Relaxed structures: TiSi3C4

Films of TiSi3C4 with (11-20) faces were cut to different thicknesses. Each has the bulk's composition, and bare surfaces. Indices refer to the conventional cell of the ordered crystal (P3m1). The in-plane lattice was held at the bulk's, and all atoms relaxed.

The (11-20) surface of TiSi3C4 (P3m1), 4.7 Å film, relaxed in PBE (GPAW):
24
Lattice="10.4638 0 0 0 5.4483 0 0 0 16.14" pbc="T T F"
C 0.167 1.019 6.409
Ti 9.85 2.826 6.377
C 5.231 0.855 6.459
C 7.917 2.591 6.605
C 2.7 4.512 6.56
Si 1.897 0.682 6.713
Si 7.005 1.04 6.727
Si 4.466 4.686 6.736
Ti 9.782 0.209 8.07
Si 4.588 1.746 8.07
C 2.68 1.782 8.07
C 5.258 3.539 8.07
Si 2.003 3.578 8.07
Si 7.201 3.56 8.07
C 0.1 3.724 8.07
C 7.701 5.37 8.07
Si 1.897 0.682 9.427
Si 7.005 1.04 9.413
Si 4.466 4.686 9.404
C 7.917 2.591 9.535
C 2.7 4.512 9.58
C 5.231 0.855 9.681
C 0.167 1.019 9.731
Ti 9.85 2.826 9.763

The (11-20) surface of TiSi3C4 (P3m1), 6.3 Å film, relaxed in PBE (GPAW):
32
Lattice="10.4638 0 0 0 5.4483 0 0 0 17.71" pbc="T T F"
Ti 9.854 2.789 6.348
C 0.156 0.992 6.378
C 5.246 0.878 6.505
C 2.719 4.574 6.609
C 7.95 2.54 6.703
Si 1.883 0.722 6.76
Si 7.008 1.013 6.807
Si 4.476 4.727 6.823
Ti 9.786 0.138 8.006
Si 4.56 1.801 7.987
Si 2.005 3.603 8.024
C 0.122 3.712 7.999
C 2.655 1.812 8.056
C 5.231 3.575 8.062
Si 7.156 3.559 8.055
C 7.717 5.335 8.05
C 5.231 0.851 9.648
Si 7.156 0.835 9.655
Si 2.005 0.879 9.686
C 0.122 0.988 9.711
C 7.717 2.611 9.66
Ti 9.786 2.862 9.704
C 2.655 4.536 9.654
Si 4.56 4.525 9.723
Si 4.476 2.003 10.887
Si 1.883 3.446 10.95
Si 7.008 3.737 10.903
C 7.95 5.264 11.007
C 2.719 1.85 11.101
C 5.246 3.602 11.205
C 0.156 3.717 11.332
Ti 9.854 0.065 11.362

The (11-20) surface of TiSi3C4 (P3m1), 7.8 Å film, relaxed in PBE (GPAW):
40
Lattice="10.4638 0 0 0 5.4483 0 0 0 19.28" pbc="T T F"
C 0.184 1 6.333
Ti 9.858 2.79 6.315
C 5.255 0.886 6.511
C 2.731 4.577 6.607
Si 1.9 0.726 6.747
C 7.963 2.547 6.703
Si 7.01 1.026 6.825
Si 4.482 4.735 6.811
Ti 9.787 0.127 7.939
Si 4.563 1.789 8.027
Si 2.007 3.618 8.043
C 0.116 3.707 7.972
C 2.657 1.824 8.067
C 5.236 3.57 8.059
Si 7.162 3.558 8.078
C 7.717 5.343 8.091
Si 2.009 0.881 9.64
C 5.162 0.887 9.64
Si 7.092 0.863 9.64
C 0.123 0.957 9.64
C 7.689 2.655 9.64
Ti 9.784 2.802 9.64
C 2.63 4.497 9.64
Si 4.555 4.513 9.64
C 2.657 1.824 11.213
Si 2.007 3.618 11.237
C 5.236 3.57 11.221
Si 7.162 3.558 11.202
C 7.717 5.343 11.189
Ti 9.787 0.127 11.341
Si 4.563 1.789 11.252
C 0.116 3.707 11.308
Si 1.9 0.726 12.533
Si 7.01 1.026 12.455
Si 4.482 4.735 12.469
C 7.963 2.547 12.577
C 2.731 4.577 12.673
C 5.255 0.886 12.769
C 0.184 1 12.947
Ti 9.858 2.79 12.965
